Relaxed structures: Ni4GeSi3

In Ni4GeSi3, every Ni atom was replaced by Co, Pd or Pt. Each began in the structure of Ni4GeSi3, and the atoms and the lattice relaxed within its symmetry.

Pt4GeSi3 (Pm), held on the lattice of Ni4GeSi3, relaxed in PBE (VASP):
{"group": "Pm", "cell": {"a": 5.207, "b": 3.414, "c": 5.672, "beta": 90.04}, "sites": [["Ge", "1b", 0.3351, 0.5, 0.9152], ["Pt", "1a", 0.0077, 0, 0.814], ["Pt", "1a", 0.5182, 0, 0.6772], ["Pt", "1b", 0.4873, 0.5, 0.3177], ["Pt", "1b", 0.983, 0.5, 0.1898], ["Si", "1a", 0.1664, 0, 0.4183], ["Si", "1a", 0.6676, 0, 0.0845], ["Si", "1b", 0.8347, 0.5, 0.5832]]}
